Relaxed structures: CsLi3S2

In CsLi3S2, one S atom in 12 was replaced by P or As. All runs used one cell of 36 atoms, in which the atoms and the lattice relaxed.

CsLi3S2 (P-3m1), relaxed in r2SCAN (VASP) (doubtful):
{"group": "P-3m1", "cell": {"a": 5.924, "c": 6.362}, "sites": [["Cs", "1b", 0, 0, 0.5], ["Li", "3e", 0, 0.5, 0], ["S", "2d", "1/3", "2/3", 0.7764]]}

P substituting for S in CsLi3S2 (P-3m1), 1 in 12, spin-polarized, relaxed in r2SCAN (VASP) (doubtful):
{"group": "P31m", "cell": {"a": 10.199, "c": 13.082}, "sites": [["Cs", "3c", 0, 0.3378, 0.2494], ["Cs", "3c", 0, 0.3424, 0.7532], ["Li", "3c", 0, 0.8334, 0.9993], ["Li", "3c", 0, 0.8364, 0.4887], ["Li", "6d", 0.1665, 0.6666, 0.0009], ["Li", "6d", 0.1674, 0.6701, 0.5021], ["P", "1a", 0, 0, 0.6188], ["S", "1a", 0, 0, 0.1095], ["S", "2b", "1/3", "2/3", 0.1106], ["S", "2b", "1/3", "2/3", 0.6114], ["S", "3c", 0, 0.6616, 0.3885], ["S", "3c", 0, 0.6652, 0.8907]]}

P substituting for S in CsLi3S2 (P-3m1), 1 in 12, spin-polarized, relaxed in PBE (GPAW):
{"group": "P31m", "cell": {"a": 10.254, "c": 13.481}, "sites": [["Cs", "3c", 0, 0.6552, 0.7526], ["Cs", "3c", 0, 0.6562, 0.2492], ["Li", "3c", 0, 0.1633, 0.4828], ["Li", "3c", 0, 0.1665, 0.9978], ["Li", "6d", 0.1672, 0.4994, 0.0028], ["Li", "6d", 0.1679, 0.4965, 0.504], ["P", "1a", 0, 0, 0.6103], ["S", "1a", 0, 0, 0.1058], ["S", "2b", "1/3", "2/3", 0.1106], ["S", "2b", "1/3", "2/3", 0.6113], ["S", "3c", 0, 0.3372, 0.8936], ["S", "3c", 0, 0.3431, 0.3904]]}

As substituting for S in CsLi3S2 (P-3m1), 1 in 12, spin-polarized, relaxed in r2SCAN (VASP) (doubtful):
{"group": "P31m", "cell": {"a": 10.219, "c": 13.114}, "sites": [["As", "1a", 0, 0, 0.6176], ["Cs", "3c", 0, 0.3415, 0.2484], ["Cs", "3c", 0, 0.3471, 0.7535], ["Li", "3c", 0, 0.8339, 0.9995], ["Li", "3c", 0, 0.835, 0.4799], ["Li", "6d", 0.1672, 0.6682, 0.0026], ["Li", "6d", 0.1679, 0.6715, 0.5041], ["S", "1a", 0, 0, 0.1096], ["S", "2b", "1/3", "2/3", 0.1114], ["S", "2b", "1/3", "2/3", 0.6129], ["S", "3c", 0, 0.6549, 0.3877], ["S", "3c", 0, 0.6648, 0.8924]]}

As substituting for S in CsLi3S2 (P-3m1), 1 in 12, spin-polarized, relaxed in PBE (GPAW):
{"group": "P31m", "cell": {"a": 10.276, "c": 13.51}, "sites": [["As", "1a", 0, 0, 0.6144], ["Cs", "3c", 0, 0.3467, 0.2487], ["Cs", "3c", 0, 0.3529, 0.7531], ["Li", "3c", 0, 0.8336, 0.9957], ["Li", "3c", 0, 0.8355, 0.4785], ["Li", "6d", 0.1674, 0.6682, 0.0044], ["Li", "6d", 0.1684, 0.6725, 0.5045], ["S", "1a", 0, 0, 0.1032], ["S", "2b", "1/3", "2/3", 0.1118], ["S", "2b", "1/3", "2/3", 0.6115], ["S", "3c", 0, 0.6535, 0.39], ["S", "3c", 0, 0.6603, 0.8946]]}
